Relaxed structures: SrZnO2

In SrZnO2, a fraction x of the Zn atoms was replaced by Hg. Every composition used one cell of 16 atoms with 4 of these sites, and the atoms and the lattice relaxed.

SrZnO2 (R-3m), relaxed in SG4 (VASP):
{"group": "R-3m", "cell": {"a": 3.808, "c": 17.851}, "sites": [["O", "6c", 0, 0, 0.4019], ["Sr", "3a", 0, 0, 0], ["Zn", "3b", 0, 0, 0.5]]}

Sr4Zn3HgO8 (R-3m), relaxed in PBEsol (VASP):
{"group": "R-3m", "cell": {"a": 7.621, "c": 18.124}, "sites": [["Hg", "3a", 0, 0, 0], ["O", "6c", 0, 0, 0.1079], ["O", "18h", 0.0016, 0.5008, 0.0969], ["Sr", "3b", 0, 0, 0.5], ["Sr", "9d", 0, 0.5, 0.5], ["Zn", "9e", 0, 0.5, 0]]}

Sr4Zn3HgO8 (R-3m), relaxed in r2SCAN (VASP):
{"group": "R-3m", "cell": {"a": 7.657, "c": 18.259}, "sites": [["Hg", "3a", 0, 0, 0], ["O", "6c", 0, 0, 0.1074], ["O", "18h", 0.0016, 0.5008, 0.0964], ["Sr", "3b", 0, 0, 0.5], ["Sr", "9d", 0, 0.5, 0.5], ["Zn", "9e", 0, 0.5, 0]]}

Sr4Zn3HgO8 (R-3m), relaxed in SG4 (VASP):
{"group": "R-3m", "cell": {"a": 7.64, "c": 18.144}, "sites": [["Hg", "3a", 0, 0, 0], ["O", "6c", 0, 0, 0.1078], ["O", "18h", 0.0016, 0.5008, 0.0969], ["Sr", "3b", 0, 0, 0.5], ["Sr", "9d", 0, 0.5, 0.5], ["Zn", "9e", 0, 0.5, 0]]}

Sr2ZnHgO4 (P2/m), relaxed in HSE06 (VASP):
{"group": "P2/m", "cell": {"a": 6.574, "b": 3.848, "c": 6.668, "beta": 109.56}, "sites": [["Hg", "1g", 0.5, 0, 0.5], ["O", "2m", 0.1834, 0, 0.3923], ["O", "2n", 0.2149, 0.5, 0.906], ["Sr", "1a", 0, 0, 0], ["Sr", "1f", 0, 0.5, 0.5], ["Zn", "1e", 0.5, 0.5, 0]]}

Sr2ZnHgO4 (P2/m), relaxed in PBEsol (VASP):
{"group": "P2/m", "cell": {"a": 6.517, "b": 3.817, "c": 6.614, "beta": 109.56}, "sites": [["Hg", "1g", 0.5, 0, 0.5], ["O", "2m", 0.1805, 0, 0.3913], ["O", "2n", 0.213, 0.5, 0.9053], ["Sr", "1a", 0, 0, 0], ["Sr", "1f", 0, 0.5, 0.5], ["Zn", "1e", 0.5, 0.5, 0]]}

Sr2ZnHgO4 (P2/m), relaxed in r2SCAN (VASP):
{"group": "P2/m", "cell": {"a": 6.563, "b": 3.835, "c": 6.643, "beta": 109.45}, "sites": [["Hg", "1g", 0.5, 0, 0.5], ["O", "2m", 0.1818, 0, 0.3916], ["O", "2n", 0.2146, 0.5, 0.9057], ["Sr", "1a", 0, 0, 0], ["Sr", "1f", 0, 0.5, 0.5], ["Zn", "1e", 0.5, 0.5, 0]]}

Sr2ZnHgO4 (P2/m), relaxed in SG4 (VASP):
{"group": "P2/m", "cell": {"a": 6.524, "b": 3.828, "c": 6.632, "beta": 109.6}, "sites": [["Hg", "1g", 0.5, 0, 0.5], ["O", "2m", 0.1805, 0, 0.3913], ["O", "2n", 0.213, 0.5, 0.9053], ["Sr", "1a", 0, 0, 0], ["Sr", "1f", 0, 0.5, 0.5], ["Zn", "1e", 0.5, 0.5, 0]]}

Sr4ZnHg3O8 (R-3m), relaxed in PBEsol (VASP):
{"group": "R-3m", "cell": {"a": 7.644, "c": 18.72}, "sites": [["Hg", "9d", 0, 0.5, 0.5], ["O", "6c", 0, 0, 0.4055], ["O", "18h", 0.0014, 0.5007, 0.3948], ["Sr", "3a", 0, 0, 0], ["Sr", "9e", 0, 0.5, 0], ["Zn", "3b", 0, 0, 0.5]]}

Sr4ZnHg3O8 (R-3m), relaxed in r2SCAN (VASP):
{"group": "R-3m", "cell": {"a": 7.677, "c": 18.875}, "sites": [["Hg", "9d", 0, 0.5, 0.5], ["O", "6c", 0, 0, 0.4061], ["O", "18h", 0.0015, 0.5007, 0.3953], ["Sr", "3a", 0, 0, 0], ["Sr", "9e", 0, 0.5, 0], ["Zn", "3b", 0, 0, 0.5]]}

Sr4ZnHg3O8 (R-3m), relaxed in SG4 (VASP):
{"group": "R-3m", "cell": {"a": 7.668, "c": 18.732}, "sites": [["Hg", "9d", 0, 0.5, 0.5], ["O", "6c", 0, 0, 0.4055], ["O", "18h", 0.0015, 0.5007, 0.3948], ["Sr", "3a", 0, 0, 0], ["Sr", "9e", 0, 0.5, 0], ["Zn", "3b", 0, 0, 0.5]]}

SrHgO2 (R-3m), relaxed in HSE06 (VASP):
{"group": "R-3m", "cell": {"a": 3.86, "c": 19.148}, "sites": [["Hg", "3b", 0, 0, 0.5], ["O", "6c", 0, 0, 0.3969], ["Sr", "3a", 0, 0, 0]]}

SrHgO2 (R-3m), relaxed in SG4 (VASP):
{"group": "R-3m", "cell": {"a": 3.838, "c": 19.021}, "sites": [["Hg", "3b", 0, 0, 0.5], ["O", "6c", 0, 0, 0.3961], ["Sr", "3a", 0, 0, 0]]}
